Relaxed structures: Sc6Sb5Te

Films of Sc6Sb5Te with (010) faces were cut to different thicknesses. Each has the bulk's composition, and bare surfaces. Indices refer to the conventional cell of the ordered crystal (C2/m). On the cubic axes of the simpler crystal in which Sb and Te aren't told apart, (010) is of the type {110}. The in-plane lattice was held at the bulk's, and all atoms relaxed.

Sc6Sb5Te (C2/m), relaxed in PBEsol:
{"group": "C2/m", "cell": {"a": 7.109, "b": 12.311, "c": 7.11, "beta": 109.48}, "sites": [["Sb", "2a", 0, 0, 0], ["Sb", "4g", 0, 0.3353, 0], ["Sb", "4h", 0, 0.1672, 0.5], ["Sc", "4i", 0.2456, 0, 0.7517], ["Sc", "8j", 0.2464, 0.169, 0.2467], ["Te", "2d", 0, 0.5, 0.5]]}

The (010) surface of Sc6Sb5Te (C2/m), 6.2 Å film, relaxed in r2SCAN:
12
Lattice="7.2056 0.0006 0 -2.4014 6.7913 0 0 0 17.1622" pbc="T T F"
Sb 0 0 6.361
Sb 2.402 3.396 6.361
Sc 4.818 1.719 6.67
Sc -0.014 5.073 6.67
Te 3.603 0 8.581
Sc 1.179 1.713 8.581
Sb -1.201 3.396 8.581
Sc 3.625 5.079 8.581
Sc 4.818 1.719 10.492
Sc -0.014 5.073 10.492
Sb 0 0 10.801
Sb 2.402 3.396 10.801

The (010) surface of Sc6Sb5Te (C2/m), 6.2 Å film, relaxed in PBEsol:
12
Lattice="7.1103 0.0002 0 -2.3701 6.7018 0 0 0 17.1622" pbc="T T F"
Sb 0 0 6.368
Sb 2.37 3.351 6.368
Sc 4.751 1.691 6.68
Sc -0.011 5.011 6.68
Te 3.555 0 8.581
Sc 1.169 1.687 8.581
Sb -1.185 3.351 8.581
Sc 3.571 5.015 8.581
Sc 4.751 1.691 10.482
Sc -0.011 5.011 10.482
Sb 0 0 10.794
Sb 2.37 3.351 10.794

The (010) surface of Sc6Sb5Te (C2/m), 12.3 Å film, relaxed in r2SCAN:
24
Lattice="7.2056 0.0006 0 -2.4014 6.7913 0 0 0 23.3179" pbc="T T F"
Sb 0 0 6.279
Sb 2.402 3.396 6.273
Sc 4.826 1.729 6.721
Sc -0.022 5.063 6.721
Sc 1.178 1.722 8.392
Sc 3.626 5.07 8.392
Te 3.603 0 8.607
Sb -1.201 3.396 8.636
Sb 0 0 10.52
Sb 2.402 3.396 10.552
Sc 4.819 1.727 10.765
Sc -0.015 5.065 10.765
Sc 1.186 1.669 12.553
Sc 3.618 5.122 12.553
Sb 3.603 0 12.766
Sb -1.201 3.396 12.798
Sb 0 0 14.682
Te 2.402 3.396 14.711
Sc 4.827 1.674 14.926
Sc -0.023 5.118 14.926
Sc 1.179 1.667 16.597
Sc 3.625 5.125 16.597
Sb 3.603 0 17.045
Sb -1.201 3.396 17.039

The (010) surface of Sc6Sb5Te (C2/m), 12.3 Å film, relaxed in PBEsol:
24
Lattice="7.1103 0.0002 0 -2.3701 6.7018 0 0 0 23.3179" pbc="T T F"
Sb 0 0 6.327
Sb 2.37 3.351 6.323
Sc 4.759 1.703 6.786
Sc -0.019 4.999 6.786
Sc 1.167 1.694 8.448
Sc 3.574 5.008 8.448
Te 3.555 0 8.67
Sb -1.185 3.351 8.694
Sb 0 0 10.527
Sb 2.37 3.351 10.552
Sc 4.752 1.695 10.773
Sc -0.012 5.007 10.773
Sc 1.173 1.656 12.545
Sc 3.567 5.046 12.545
Sb 3.555 0 12.766
Sb -1.185 3.351 12.791
Sb 0 0 14.624
Te 2.37 3.351 14.648
Sc 4.759 1.657 14.87
Sc -0.019 5.045 14.87
Sc 1.166 1.648 16.532
Sc 3.574 5.054 16.532
Sb 3.555 0 16.995
Sb -1.185 3.351 16.991

The (010) surface of Sc6Sb5Te (C2/m), 18.5 Å film, relaxed in r2SCAN:
36
Lattice="7.2056 0.0006 0 -2.4014 6.7913 0 0 0 29.4735" pbc="T T F"
Sb 0 0 6.249
Sb 2.402 3.396 6.244
Sc 4.826 1.728 6.667
Sc -0.022 5.064 6.667
Sc 1.178 1.722 8.365
Sc 3.626 5.07 8.365
Te 3.603 0 8.553
Sb -1.201 3.396 8.579
Sb 0 0 10.512
Sb 2.402 3.396 10.544
Sc 4.817 1.726 10.687
Sc -0.012 5.066 10.687
Sc 1.182 1.666 12.59
Sc 3.622 5.126 12.59
Sb 3.603 0 12.672
Sb -1.201 3.396 12.703
Sb 0 0 14.737
Sc 4.835 1.662 14.737
Te 2.402 3.396 14.737
Sc -0.031 5.13 14.737
Sb 3.603 0 16.802
Sb -1.201 3.396 16.77
Sc 1.182 1.666 16.883
Sc 3.622 5.126 16.883
Sc 4.817 1.726 18.786
Sc -0.012 5.066 18.786
Sb 2.402 3.396 18.929
Sb 0 0 18.962
Te 3.603 0 20.921
Sb -1.201 3.396 20.894
Sc 1.178 1.722 21.109
Sc 3.626 5.07 21.109
Sc 4.826 1.728 22.807
Sc -0.022 5.064 22.807
Sb 0 0 23.224
Sb 2.402 3.396 23.23

The (010) surface of Sc6Sb5Te (C2/m), 18.5 Å film, relaxed in PBEsol:
36
Lattice="7.1103 0.0002 0 -2.3701 6.7018 0 0 0 29.4735" pbc="T T F"
Sb 0 0 6.339
Sb 2.37 3.351 6.333
Sc 4.759 1.701 6.771
Sc -0.019 5.001 6.771
Sc 1.168 1.696 8.469
Sc 3.572 5.006 8.469
Te 3.555 0 8.653
Sb -1.185 3.351 8.675
Sb 0 0 10.566
Sb 2.37 3.351 10.597
Sc 4.75 1.694 10.735
Sc -0.01 5.008 10.735
Sc 1.168 1.649 12.63
Sc 3.572 5.052 12.63
Sb 3.555 0 12.706
Sb -1.185 3.351 12.729
Sb 0 0 14.737
Sc 4.765 1.648 14.737
Te 2.37 3.351 14.737
Sc -0.025 5.054 14.737
Sb -1.185 3.351 16.744
Sb 3.555 0 16.768
Sc 1.168 1.649 16.844
Sc 3.572 5.052 16.844
Sc 4.75 1.694 18.738
Sc -0.01 5.008 18.738
Sb 0 0 18.907
Sb 2.37 3.351 18.876
Te 3.555 0 20.82
Sb -1.185 3.351 20.798
Sc 1.168 1.696 21.005
Sc 3.572 5.006 21.005
Sc 4.759 1.701 22.703
Sc -0.019 5.001 22.703
Sb 0 0 23.134
Sb 2.37 3.351 23.14
